Relaxed structures from a DFT study of Cu on C's site in SiC (F-43m)

They can include metastable forms and reference structures, such as a clean host or a free molecule. Learned potentials proposed many of the starting structures, and made any amorphous part.

A periodic cell (C35CuSi36, charge +1), relaxed in HSE06:
72
Lattice="0 -4.3567 8.7134 8.7134 0 4.3567 -4.3567 8.7134 0" pbc="T T T"
Cu 1.102 1.345 1.116
C -1.17 3.337 1.097
Si 2.357 -0.107 2.239
Si -2.227 4.406 2.195
Si 0.036 6.504 2.183
Si -0.311 2.291 2.374
C 1.096 -1.066 3.252
C 3.303 1.102 3.277
C 1.084 3.252 3.266
C 3.264 5.44 3.27
C -1.09 5.454 3.274
C 1.097 7.621 3.269
C -1.203 1.071 3.388
Si 2.176 6.514 4.345
Si 4.21 8.629 4.31
Si -0.004 0.01 4.375
Si 4.387 0.002 4.375
Si 2.181 2.173 4.361
Si 6.52 2.197 4.369
Si -0.008 4.358 4.366
Si 4.357 4.36 4.356
Si -2.167 6.541 4.37
C 3.286 -1.083 5.445
C 1.096 1.089 5.449
C 3.277 3.265 5.439
C 1.128 5.435 5.416
C 5.42 5.475 5.446
C 5.457 1.098 5.462
C -1.089 3.267 5.458
C -3.261 5.452 5.452
C 3.224 7.607 5.471
Si 0.013 -2.181 6.544
Si 2.202 0.012 6.535
Si 0.009 2.179 6.543
Si 4.36 2.19 6.541
Si -2.166 4.364 6.535
Si 2.199 4.353 6.53
Si 0.067 6.535 6.484
Si 4.347 6.547 6.539
Si 6.517 0.004 6.563
C -0.964 5.413 7.52
C 1.112 -1.106 7.639
C 5.448 -1.092 7.631
C -1.075 1.084 7.632
C 3.287 1.09 7.629
C 1.121 3.253 7.618
C 5.433 3.283 7.641
C 3.272 5.454 7.629
C -3.269 3.289 7.653
Si 2.495 -2.082 8.524
Si 6.546 -2.173 8.717
Si 0.011 -0.005 8.735
Si 4.397 0.035 8.719
Si -2.173 2.17 8.718
Si 2.197 2.171 8.716
Si 0.045 4.341 8.692
Si 4.349 4.367 8.724
Si 6.483 2.199 8.78
C 5.451 -3.268 9.796
C 7.636 -1.094 9.816
C 3.348 -1.048 9.815
C 1.113 1.069 9.806
C -1.029 3.224 9.781
C 3.268 3.272 9.815
C 5.431 1.108 9.856
Si 4.391 -2.169 10.893
Si 2.188 -0.017 10.886
Si 6.545 0.004 10.904
Si 4.341 2.177 10.908
Si 2.167 4.355 10.882
C 7.605 -3.249 11.98
C 5.454 -1.081 11.986

A periodic cell (C35CuSi36, net moment 3 μB), relaxed in HSE06:
72
Lattice="0 -4.3567 8.7134 8.7134 0 4.3567 -4.3567 8.7134 0" pbc="T T T"
Cu 1.098 1.089 1.097
C -1.129 3.326 1.092
Si -2.201 4.394 2.192
Si 0.031 6.505 2.186
Si 2.329 -0.142 2.332
Si -0.128 2.334 2.322
C 1.092 -1.131 3.328
C -1.118 1.1 3.319
C 3.326 1.096 3.32
C 1.104 3.326 3.316
C -1.084 5.449 3.285
C 3.272 5.445 3.269
C 1.098 7.618 3.271
Si 0.008 0.013 4.369
Si 4.4 0.003 4.388
Si -2.19 2.195 4.39
Si 2.192 2.195 4.359
Si 6.54 2.189 4.364
Si 0.001 4.38 4.393
Si 4.362 4.366 4.361
Si -2.168 6.515 4.4
Si 2.169 6.511 4.358
C 1.098 1.118 5.432
C 3.286 -1.082 5.454
C 5.474 1.101 5.469
C -1.087 3.277 5.459
C 3.281 3.278 5.453
C -3.266 5.434 5.474
C 1.1 5.45 5.456
C 5.433 5.469 5.454
C 3.228 7.589 5.455
Si 0.002 -2.172 6.538
Si 2.192 0.039 6.508
Si 6.552 0.013 6.548
Si 0.003 2.188 6.539
Si 4.371 2.194 6.542
Si 2.188 4.362 6.544
Si 0.035 6.546 6.528
Si 4.354 6.546 6.546
Si -2.178 4.354 6.551
C 5.46 -1.078 7.626
C 1.092 -1.033 7.576
C -1.084 1.097 7.627
C 3.282 1.1 7.62
C -3.267 3.221 7.591
C 1.095 3.27 7.626
C 5.449 3.282 7.638
C -1.047 5.449 7.586
C 3.271 5.451 7.636
Si 2.32 -2.025 8.577
Si 6.54 -2.169 8.717
Si 0.007 0.012 8.714
Si 4.391 0.028 8.707
Si -2.178 2.178 8.72
Si 2.185 2.178 8.71
Si 0.001 4.358 8.711
Si 4.355 4.363 8.727
C 5.433 -3.263 9.788
C 7.628 -1.082 9.807
C 3.325 -1.042 9.808
C 1.114 1.074 9.803
C 5.453 1.096 9.809
C -1.038 3.22 9.805
C 3.264 3.265 9.803
Si 4.37 -2.173 10.894
Si 2.195 0 10.893
Si 6.542 0.007 10.898
Si 4.353 2.155 10.875
Si 2.154 4.357 10.867
C 7.578 -3.259 11.938
C 5.452 -1.081 11.987
Si 4.219 4.223 12.934

A periodic cell (C35CuSi36, charge -1), relaxed in HSE06:
72
Lattice="0 -4.3567 8.7134 8.7134 0 4.3567 -4.3567 8.7134 0" pbc="T T T"
C -1.164 3.341 1.086
Cu 1.225 1.203 1.211
Si -2.208 4.401 2.192
Si 0.043 6.499 2.191
Si -0.235 2.243 2.294
Si 2.349 -0.142 2.36
C 1.093 3.267 3.262
C -1.078 5.439 3.286
C 3.268 5.442 3.265
C 1.117 7.619 3.276
C 1.1 -1.16 3.356
C -1.179 1.081 3.374
C 3.372 1.086 3.364
Si 2.195 2.178 4.339
Si 0.006 0.006 4.361
Si 4.416 -0.004 4.401
Si 6.522 2.203 4.357
Si 0.011 4.351 4.361
Si 4.355 4.368 4.36
Si -2.163 6.505 4.405
Si 2.211 6.539 4.356
C 1.099 1.118 5.42
C 3.277 3.273 5.448
C 1.137 5.45 5.419
C 3.296 -1.09 5.453
C 5.487 1.1 5.482
C -1.088 3.266 5.45
C -3.266 5.425 5.481
C 5.421 5.476 5.457
C 3.278 7.657 5.455
Si -0.007 -2.159 6.522
Si 2.195 0.04 6.494
Si 0.005 2.183 6.533
Si 4.37 2.19 6.54
Si -2.169 4.347 6.546
Si 2.193 4.361 6.536
Si 0.054 6.532 6.503
Si 6.549 0.011 6.565
Si 4.362 6.566 6.553
C 1.086 -1.018 7.535
C -0.994 5.423 7.521
C 5.449 -1.088 7.624
C -1.092 1.1 7.624
C 3.281 1.096 7.618
C -3.272 3.287 7.649
C 1.101 3.264 7.623
C 5.437 3.285 7.64
C 3.265 5.459 7.631
Si 2.297 -2.11 8.465
Si 6.529 -2.169 8.716
Si 0.005 0.004 8.711
Si 4.359 0.002 8.713
Si -2.175 2.193 8.737
Si 2.189 2.174 8.712
Si -0.007 4.346 8.71
Si 4.351 4.37 8.726
Si 6.496 2.188 8.762
C 5.427 -3.269 9.787
C 3.281 -1.099 9.788
C 7.613 -1.077 9.8
C 1.121 1.064 9.8
C 5.412 1.103 9.839
C -1.013 3.191 9.818
C 3.262 3.274 9.809
Si 4.348 -2.193 10.891
Si 2.187 -0.026 10.874
Si 6.527 0.01 10.899
Si 4.346 2.187 10.913
Si 2.156 4.366 10.872
C 7.569 -3.232 11.929
C 5.431 -1.078 11.977
Si 8.64 -4.288 13.009

A periodic cell (C35CuSi36, charge -3), relaxed in HSE06:
72
Lattice="0 -4.3567 8.7134 8.7134 0 4.3567 -4.3567 8.7134 0" pbc="T T T"
Cu 1.11 1.083 1.087
C -1.155 3.348 1.082
Si -2.204 4.389 2.183
Si 0.023 6.494 2.184
Si 2.277 -0.131 2.294
Si -0.082 2.312 2.263
C -1.127 1.104 3.319
C 3.337 1.077 3.335
C 1.097 3.352 3.33
C -1.094 5.439 3.283
C 3.265 5.436 3.263
C 1.093 7.607 3.266
C 1.088 -1.17 3.353
Si 0.003 0.008 4.34
Si 2.184 2.19 4.325
Si 4.39 -0.005 4.383
Si -2.18 2.185 4.372
Si 6.554 2.182 4.357
Si -0.01 4.374 4.39
Si 4.357 4.363 4.354
Si -2.175 6.502 4.401
Si 2.165 6.502 4.354
C 1.094 1.122 5.41
C 3.274 3.273 5.447
C 3.199 7.559 5.443
C 3.279 -1.09 5.452
C 5.481 1.092 5.464
C -1.098 3.274 5.458
C -3.273 5.417 5.486
C 1.082 5.448 5.454
C 5.417 5.471 5.453
Si -0.004 -2.179 6.55
Si 2.185 0.038 6.494
Si 6.573 0.011 6.542
Si -0.006 2.184 6.526
Si 4.371 2.187 6.53
Si 2.175 4.362 6.536
Si 0.017 6.535 6.537
Si 4.341 6.558 6.544
Si -2.187 4.347 6.577
C 1.084 -1.003 7.538
C 5.459 -1.08 7.617
C -1.091 1.097 7.618
C 3.278 1.102 7.607
C -3.282 3.189 7.57
C 1.084 3.264 7.621
C 5.439 3.279 7.632
C 3.258 5.443 7.634
C -1.049 5.454 7.576
Si 2.265 -2.031 8.612
Si 6.526 -2.172 8.713
Si 0.001 -0.001 8.705
Si 4.39 0.025 8.696
Si -2.187 2.189 8.716
Si 2.178 2.169 8.701
Si -0.039 4.355 8.709
Si 4.351 4.359 8.724
C 5.413 -3.274 9.78
C 7.619 -1.088 9.801
C 3.345 -1.015 9.797
C 1.118 1.061 9.798
C 5.451 1.097 9.791
C -1.022 3.182 9.809
C 3.254 3.257 9.791
Si 4.336 -2.183 10.884
Si 2.194 -0.02 10.887
Si 6.533 0.009 10.887
Si 4.346 2.148 10.873
Si 2.147 4.352 10.863
C 7.553 -3.274 11.91
C 5.446 -1.089 11.977
Si 4.251 4.25 12.975

A periodic cell (C35CuSi36, charge -2, net moment 1 μB), relaxed in HSE06:
72
Lattice="0 -4.3567 8.7134 8.7134 0 4.3567 -4.3567 8.7134 0" pbc="T T T"
Cu 1.11 1.079 1.09
C -1.143 3.321 1.086
Si -2.203 4.382 2.18
Si 0.015 6.501 2.176
Si 2.311 -0.084 2.329
Si -0.128 2.251 2.295
C 1.091 -1.147 3.334
C -1.155 1.086 3.345
C 1.091 3.314 3.304
C -1.094 5.437 3.277
C 3.259 5.435 3.257
C 1.092 7.608 3.261
C 3.357 1.091 3.354
Si 2.186 2.188 4.338
Si 2.174 6.51 4.347
Si -0.002 0.003 4.351
Si 4.402 -0.004 4.389
Si 6.539 2.184 4.353
Si -0.006 4.362 4.373
Si 4.351 4.364 4.352
Si -2.178 6.507 4.389
C 3.282 -1.093 5.444
C 1.093 1.112 5.417
C -1.099 3.265 5.447
C 3.272 3.273 5.448
C 1.097 5.443 5.432
C 5.42 5.466 5.449
C 3.219 7.587 5.436
C 5.482 1.092 5.471
C -3.276 5.42 5.471
Si -0.013 -2.179 6.534
Si 2.182 0.024 6.498
Si 6.56 0.004 6.547
Si -0.007 2.18 6.526
Si 4.366 2.184 6.532
Si 2.178 4.362 6.532
Si 0.028 6.529 6.513
Si 4.347 6.559 6.536
Si -2.188 4.342 6.551
C 1.083 -1.032 7.55
C -1.029 5.432 7.537
C 5.448 -1.089 7.613
C -1.095 1.093 7.619
C 3.274 1.09 7.606
C -3.289 3.217 7.584
C 1.088 3.26 7.615
C 5.436 3.276 7.631
C 3.259 5.451 7.627
Si 2.292 -2.096 8.559
Si 6.522 -2.172 8.709
Si -0.001 -0.007 8.706
Si 4.372 0.009 8.7
Si -2.192 2.188 8.717
Si 2.177 2.165 8.697
Si 6.511 2.18 8.74
Si -0.032 4.349 8.696
Si 4.344 4.359 8.717
C 5.404 -3.273 9.769
C 3.314 -1.053 9.788
C 7.614 -1.087 9.798
C 1.108 1.064 9.795
C 5.429 1.091 9.803
C -1.043 3.207 9.807
C 3.248 3.258 9.789
Si 2.131 4.353 10.847
Si 4.343 -2.182 10.883
Si 2.184 -0.025 10.878
Si 6.526 0.006 10.888
Si 4.339 2.155 10.877
C 7.53 -3.262 11.889
C 5.439 -1.084 11.978
Si 4.218 4.305 12.938

A periodic cell (C35CuSi36, charge -1, net moment 2 μB), relaxed in HSE06:
72
Lattice="0 -4.3567 8.7134 8.7134 0 4.3567 -4.3567 8.7134 0" pbc="T T T"
Cu 1.09 1.155 1.098
C -1.163 3.339 1.088
Si -2.214 4.394 2.186
Si 0.026 6.498 2.177
Si 2.32 -0.112 2.267
Si -0.186 2.293 2.313
C 1.092 -1.121 3.303
C 3.323 1.09 3.31
C 1.087 3.308 3.304
C -1.093 5.446 3.278
C 3.261 5.438 3.263
C 1.092 7.612 3.264
C -1.164 1.089 3.351
Si 2.179 2.185 4.342
Si 4.22 8.615 4.271
Si -0.003 0.008 4.357
Si 4.39 0 4.377
Si 6.535 2.188 4.36
Si -0.008 4.366 4.378
Si 4.355 4.362 4.353
Si -2.176 6.522 4.383
Si 2.168 6.507 4.35
C 3.281 -1.086 5.444
C 1.093 1.106 5.427
C 3.273 3.269 5.442
C 1.101 5.443 5.437
C 5.417 5.471 5.448
C 5.469 1.095 5.464
C -1.096 3.271 5.455
C -3.271 5.432 5.465
C 3.209 7.58 5.452
Si -0.001 -2.18 6.541
Si 2.186 0.021 6.511
Si -0.002 2.18 6.531
Si 4.363 2.188 6.535
Si 2.184 4.357 6.531
Si 0.036 6.535 6.51
Si 4.343 6.55 6.539
Si 6.545 0.005 6.551
Si -2.181 4.352 6.55
C -1.016 5.433 7.545
C 1.095 -1.053 7.578
C 5.449 -1.086 7.621
C -1.087 1.087 7.62
C 3.279 1.093 7.614
C -3.282 3.232 7.602
C 1.099 3.258 7.616
C 5.435 3.28 7.635
C 3.263 5.448 7.63
Si 2.36 -2.075 8.577
Si 6.531 -2.174 8.711
Si 0.003 -0.008 8.714
Si 4.386 0.024 8.707
Si -2.183 2.176 8.712
Si 2.183 2.168 8.705
Si -0.004 4.346 8.694
Si 4.346 4.359 8.722
Si 6.508 2.19 8.752
C 5.425 -3.272 9.781
C 7.623 -1.091 9.803
C 3.34 -1.038 9.802
C 1.112 1.061 9.798
C 5.437 1.099 9.816
C -1.031 3.202 9.793
C 3.256 3.261 9.8
Si 4.361 -2.176 10.886
Si 2.188 -0.022 10.884
Si 6.534 0.004 10.891
Si 4.343 2.159 10.885
Si 2.149 4.353 10.865
C 7.569 -3.265 11.934
C 5.446 -1.086 11.981

A periodic cell (C35CuSi36, charge +1, net moment 2 μB), relaxed in HSE06:
72
Lattice="0 -4.3567 8.7134 8.7134 0 4.3567 -4.3567 8.7134 0" pbc="T T T"
C -1.163 3.331 1.074
Cu 1.235 1.212 1.22
Si -2.224 4.398 2.187
Si 0.042 6.489 2.183
Si 2.347 -0.235 2.349
Si -0.24 2.324 2.309
C 1.079 -1.157 3.334
C -1.156 1.087 3.325
C 3.301 1.078 3.293
C 1.09 3.271 3.259
C -1.089 5.44 3.276
C 3.263 5.439 3.262
C 1.102 7.616 3.268
Si 2.176 2.175 4.344
Si 2.185 6.523 4.348
Si -0.006 0.003 4.364
Si 4.39 -0.008 4.375
Si 6.511 2.192 4.354
Si -0.005 4.36 4.368
Si 4.349 4.356 4.352
Si -2.173 6.497 4.403
C 3.28 -1.09 5.443
C 1.084 1.109 5.418
C -1.095 3.267 5.449
C 3.264 3.263 5.434
C 1.119 5.444 5.426
C 5.417 5.464 5.445
C 5.454 1.095 5.456
C -3.275 5.425 5.47
C 3.262 7.635 5.462
Si -0.007 -2.169 6.517
Si 2.187 0.042 6.488
Si 6.523 0.011 6.546
Si -0.005 2.179 6.53
Si 4.356 2.189 6.532
Si 2.184 4.348 6.531
Si -2.178 4.352 6.537
Si 0.042 6.538 6.502
Si 4.347 6.533 6.547
C 1.077 -1.028 7.545
C 5.446 -1.089 7.62
C -1.098 1.089 7.615
C 3.271 1.095 7.612
C -3.264 3.273 7.64
C 1.09 3.259 7.617
C 5.432 3.279 7.63
C -1.03 5.433 7.559
C 3.256 5.443 7.625
Si 2.323 -2.025 8.47
Si 6.53 -2.177 8.708
Si -0.004 0.009 8.702
Si 4.368 0.018 8.7
Si -2.18 2.165 8.72
Si 2.182 2.175 8.706
Si 0.01 4.346 8.709
Si 4.343 4.359 8.72
Si 6.494 2.193 8.751
C 5.441 -3.274 9.794
C 3.284 -1.087 9.792
C 7.611 -1.088 9.796
C 1.108 1.062 9.79
C 5.423 1.097 9.827
C -1.027 3.193 9.795
C 3.26 3.266 9.806
Si 4.36 -2.193 10.879
Si 2.181 -0.01 10.872
Si 6.525 -0.002 10.893
Si 4.34 2.172 10.893
Si 2.167 4.355 10.88
C 7.609 -3.248 11.973
C 5.429 -1.091 11.971
Si 4.269 4.306 13.001

A periodic cell (C35CuSi36, charge +3), relaxed in DD-RSH-CAM:
72
Lattice="0 -4.3567 8.7134 8.7134 0 4.3567 -4.3567 8.7134 0" pbc="T T T"
C -1.132 3.291 1.066
Cu 1.865 1.86 1.865
Si -2.22 4.382 2.187
Si 0.026 6.5 2.182
Si 2.317 -0.254 2.317
Si -0.251 2.319 2.316
C 1.063 -1.132 3.291
C -1.135 1.071 3.288
C 3.271 1.086 3.266
C 1.092 3.271 3.265
C -1.094 5.439 3.265
C 3.274 5.448 3.27
C 1.092 7.618 3.262
Si 2.174 6.524 4.345
Si -0.009 -0.002 4.366
Si 4.375 -0.024 4.368
Si 2.177 2.181 4.419
Si 6.511 2.175 4.353
Si -0.023 4.367 4.372
Si 4.354 4.35 4.355
Si -2.178 6.499 4.386
C 3.266 -1.095 5.439
C 1.071 1.093 5.438
C 5.435 1.089 5.44
C -1.098 3.258 5.443
C 3.271 3.269 5.446
C 1.109 5.439 5.428
C 5.429 5.45 5.438
C -3.277 5.429 5.451
C 3.274 7.637 5.46
Si -0.01 -2.18 6.505
Si 2.184 0.027 6.502
Si 6.508 -0.002 6.53
Si -0.01 2.179 6.541
Si 4.354 2.181 6.535
Si -2.183 4.347 6.518
Si 2.18 4.351 6.536
Si 0.033 6.538 6.5
Si 4.343 6.511 6.534
C 1.064 -1.069 7.58
C 5.44 -1.097 7.615
C -1.095 1.081 7.618
C 3.263 1.087 7.615
C -3.253 3.273 7.637
C 1.086 3.264 7.617
C 5.437 3.266 7.625
C -1.063 5.422 7.583
C 3.259 5.439 7.618
Si 2.315 -2.042 8.461
Si 6.54 -2.18 8.699
Si -0.005 0.009 8.705
Si 4.368 0.016 8.685
Si -2.181 2.149 8.708
Si 2.179 2.182 8.7
Si 6.493 2.187 8.743
Si 0.018 4.349 8.708
Si 4.345 4.353 8.708
C 5.458 -3.276 9.792
C 3.272 -1.093 9.801
C 7.615 -1.092 9.792
C 1.092 1.082 9.785
C 5.429 1.083 9.821
C -1.065 3.224 9.778
C 3.266 3.262 9.8
Si 4.426 -2.185 10.884
Si 6.536 -0.006 10.89
Si 2.182 0.06 10.885
Si 4.343 2.17 10.88
Si 2.176 4.34 10.877
C 7.63 -3.253 11.988
C 5.446 -1.09 11.98
Si 4.254 4.255 12.967

A periodic cell (C35CuSi36, charge +2, net moment 1 μB), relaxed in DD-RSH-CAM:
72
Lattice="0 -4.3567 8.7134 8.7134 0 4.3567 -4.3567 8.7134 0" pbc="T T T"
Cu 1.083 1.307 1.083
C -1.124 3.297 1.091
Si -2.214 4.39 2.195
Si 0.026 6.51 2.183
Si 2.326 -0.152 2.314
Si -0.262 2.354 2.435
C 1.077 -1.098 3.283
C 3.281 1.101 3.271
C 1.098 3.286 3.292
C 3.267 5.437 3.266
C -1.091 5.451 3.274
C 1.095 7.622 3.265
C -1.167 1.072 3.352
Si 2.17 6.508 4.341
Si -0.007 0.004 4.384
Si 4.384 -0.003 4.372
Si 2.181 2.183 4.369
Si 6.522 2.181 4.367
Si -0.008 4.377 4.385
Si 4.356 4.35 4.356
Si -2.17 6.522 4.384
C 3.281 -1.085 5.442
C 1.087 1.101 5.439
C 3.274 3.265 5.444
C 1.123 5.443 5.431
C 5.431 5.457 5.444
C 5.452 1.094 5.456
C -1.09 3.267 5.454
C -3.267 5.44 5.455
C 3.249 7.611 5.46
Si 0.008 -2.18 6.527
Si 2.197 0.034 6.508
Si 6.522 0.005 6.547
Si 0.002 2.18 6.544
Si 4.36 2.188 6.539
Si -2.171 4.356 6.527
Si 2.193 4.351 6.536
Si 0.059 6.543 6.493
Si 4.35 6.527 6.54
C -1.003 5.424 7.547
C 1.093 -1.071 7.599
C 5.452 -1.089 7.624
C -1.083 1.082 7.63
C 3.279 1.091 7.623
C -3.256 3.252 7.618
C 1.102 3.259 7.621
C 5.44 3.274 7.637
C 3.269 5.448 7.627
Si 2.45 -2.005 8.462
Si 6.545 -2.175 8.712
Si 0.01 0.007 8.722
Si 4.388 0.026 8.704
Si -2.176 2.159 8.716
Si 2.187 2.176 8.708
Si 0.031 4.35 8.701
Si 4.349 4.359 8.718
Si 6.489 2.192 8.769
C 5.449 -3.266 9.794
C 3.308 -1.07 9.811
C 7.627 -1.095 9.812
C 1.102 1.079 9.8
C 5.436 1.088 9.838
C -1.066 3.248 9.787
C 3.268 3.264 9.807
Si 4.383 -2.179 10.888
Si 2.18 -0.001 10.884
Si 6.541 -0.007 10.905
Si 4.34 2.155 10.88
Si 2.164 4.348 10.87
C 7.618 -3.256 11.98
C 5.45 -1.094 11.986
Si 4.211 4.198 12.934

A periodic cell (C35CuSi36, charge +1), relaxed in DD-RSH-CAM:
72
Lattice="0 -4.3567 8.7134 8.7134 0 4.3567 -4.3567 8.7134 0" pbc="T T T"
Cu 1.104 1.353 1.117
C -1.169 3.337 1.094
Si 2.36 -0.113 2.247
Si -2.226 4.405 2.194
Si 0.036 6.503 2.183
Si -0.314 2.302 2.381
C 1.094 -1.068 3.254
C 3.304 1.102 3.278
C 1.087 3.253 3.268
C 3.264 5.441 3.27
C -1.09 5.453 3.274
C 1.096 7.62 3.269
C -1.201 1.07 3.387
Si 2.176 6.514 4.345
Si 4.206 8.624 4.305
Si -0.003 0.011 4.376
Si 4.388 0.001 4.376
Si 2.182 2.174 4.361
Si 6.521 2.196 4.369
Si -0.008 4.358 4.367
Si 4.358 4.359 4.355
Si -2.166 6.539 4.371
C 3.286 -1.084 5.444
C 1.096 1.09 5.449
C 3.277 3.265 5.439
C 1.128 5.436 5.417
C 5.419 5.475 5.446
C 5.458 1.098 5.463
C -1.09 3.267 5.458
C -3.262 5.45 5.452
C 3.223 7.606 5.472
Si 0.013 -2.181 6.544
Si 2.202 0.013 6.534
Si 0.009 2.179 6.543
Si 4.36 2.189 6.541
Si -2.167 4.362 6.536
Si 2.199 4.353 6.53
Si 0.066 6.535 6.486
Si 4.347 6.547 6.54
Si 6.518 0.004 6.564
C -0.967 5.412 7.522
C 1.109 -1.104 7.636
C 5.448 -1.093 7.631
C -1.076 1.085 7.631
C 3.287 1.09 7.629
C 1.121 3.253 7.618
C 5.433 3.282 7.641
C 3.272 5.454 7.629
C -3.269 3.287 7.652
Si 2.499 -2.07 8.516
Si 6.546 -2.173 8.717
Si 0.01 -0.004 8.734
Si 4.397 0.034 8.719
Si -2.174 2.17 8.718
Si 2.197 2.171 8.715
Si 0.043 4.34 8.692
Si 4.349 4.365 8.723
Si 6.485 2.198 8.779
C 5.45 -3.268 9.795
C 7.636 -1.094 9.815
C 3.348 -1.048 9.817
C 1.114 1.069 9.806
C -1.03 3.223 9.781
C 3.268 3.271 9.815
C 5.432 1.108 9.855
Si 4.391 -2.17 10.893
Si 2.189 -0.016 10.886
Si 6.545 0.004 10.904
Si 4.341 2.176 10.907
Si 2.166 4.354 10.881
C 7.604 -3.249 11.979
C 5.454 -1.082 11.986

A periodic cell (C35CuSi36, net moment 3 μB), relaxed in DD-RSH-CAM:
72
Lattice="0 -4.3567 8.7134 8.7134 0 4.3567 -4.3567 8.7134 0" pbc="T T T"
Cu 1.099 1.088 1.097
C -1.129 3.326 1.09
Si -2.201 4.394 2.192
Si 0.032 6.505 2.186
Si 2.333 -0.147 2.337
Si -0.131 2.34 2.326
C 1.09 -1.132 3.329
C -1.117 1.1 3.318
C 3.326 1.097 3.32
C 1.106 3.327 3.316
C -1.084 5.449 3.285
C 3.272 5.445 3.27
C 1.098 7.618 3.271
Si 0.009 0.013 4.369
Si 4.4 0.003 4.388
Si -2.189 2.195 4.39
Si 2.192 2.196 4.358
Si 6.54 2.189 4.364
Si 0.001 4.38 4.393
Si 4.362 4.366 4.361
Si -2.169 6.514 4.4
Si 2.169 6.51 4.358
C 1.098 1.119 5.432
C 3.285 -1.082 5.454
C 5.474 1.101 5.47
C -1.087 3.278 5.459
C 3.281 3.278 5.453
C -3.266 5.433 5.475
C 1.1 5.451 5.456
C 5.432 5.469 5.454
C 3.227 7.589 5.455
Si 0.002 -2.172 6.537
Si 4.391 -2.167 6.529
Si 2.192 0.039 6.508
Si 6.552 0.013 6.548
Si 0.003 2.188 6.539
Si 4.371 2.194 6.543
Si 2.188 4.363 6.543
Si 4.354 6.545 6.546
Si -2.179 4.354 6.552
C 5.46 -1.078 7.626
C 1.091 -1.032 7.575
C -1.084 1.097 7.627
C 3.282 1.1 7.62
C -3.266 3.22 7.591
C 1.095 3.27 7.626
C 5.449 3.282 7.638
C -1.048 5.448 7.587
C 3.271 5.451 7.636
Si 2.323 -2.019 8.573
Si 6.54 -2.169 8.717
Si 0.007 0.013 8.714
Si 4.392 0.028 8.708
Si -2.178 2.178 8.72
Si 2.185 2.179 8.71
Si 0 4.359 8.711
Si 4.356 4.362 8.727
C 5.433 -3.263 9.787
C 7.628 -1.082 9.807
C 3.326 -1.041 9.809
C 1.115 1.073 9.803
C 5.453 1.096 9.809
C -1.038 3.22 9.805
C 3.264 3.265 9.803
Si 4.37 -2.174 10.893
Si 2.196 0 10.893
Si 6.542 0.007 10.898
Si 4.353 2.155 10.875
Si 2.154 4.357 10.866
C 7.578 -3.259 11.937
C 5.453 -1.081 11.987
Si 4.215 4.219 12.93

A periodic cell (C35CuSi36, charge -1), relaxed in DD-RSH-CAM:
72
Lattice="0 -4.3567 8.7134 8.7134 0 4.3567 -4.3567 8.7134 0" pbc="T T T"
C -1.162 3.34 1.083
Cu 1.228 1.209 1.212
Si -2.208 4.4 2.191
Si 0.041 6.5 2.191
Si -0.239 2.25 2.302
Si 2.355 -0.145 2.368
C 1.095 3.268 3.263
C -1.079 5.439 3.285
C 3.268 5.442 3.266
C 1.116 7.619 3.276
C 1.097 -1.159 3.354
C -1.178 1.08 3.374
C 3.373 1.087 3.366
Si 2.196 2.178 4.34
Si 0.006 0.006 4.362
Si 4.416 -0.004 4.401
Si 6.522 2.201 4.356
Si 0.009 4.351 4.36
Si 4.355 4.367 4.36
Si -2.163 6.506 4.404
Si 2.21 6.537 4.355
C 1.099 1.119 5.42
C 3.276 3.272 5.449
C 1.136 5.451 5.42
C 3.295 -1.091 5.453
C 5.488 1.099 5.482
C -1.089 3.265 5.45
C -3.265 5.425 5.481
C 5.421 5.474 5.457
C 3.278 7.657 5.454
Si -0.008 -2.16 6.522
Si 2.195 0.04 6.495
Si 0.005 2.184 6.534
Si 4.37 2.189 6.54
Si -2.17 4.346 6.547
Si 2.193 4.362 6.536
Si 0.052 6.532 6.504
Si 6.55 0.01 6.565
Si 4.361 6.565 6.552
C 1.083 -1.017 7.535
C -0.995 5.421 7.522
C 5.449 -1.089 7.623
C -1.093 1.1 7.625
C 3.281 1.095 7.618
C -3.273 3.286 7.649
C 1.101 3.264 7.623
C 5.438 3.284 7.64
C 3.265 5.459 7.631
Si 2.304 -2.101 8.458
Si 6.53 -2.168 8.716
Si 0.004 0.007 8.711
Si 4.359 0.001 8.712
Si -2.176 2.192 8.737
Si 2.19 2.174 8.711
Si -0.007 4.346 8.71
Si 4.351 4.369 8.725
Si 6.497 2.188 8.762
C 5.427 -3.269 9.787
C 3.281 -1.101 9.79
C 7.613 -1.077 9.8
C 1.121 1.066 9.801
C 5.413 1.102 9.839
C -1.015 3.193 9.816
C 3.262 3.274 9.809
Si 4.349 -2.193 10.891
Si 2.187 -0.024 10.874
Si 6.527 0.01 10.899
Si 4.345 2.185 10.912
Si 2.156 4.366 10.871
C 7.568 -3.233 11.927
C 5.431 -1.079 11.977
Si 8.637 -4.291 13.004
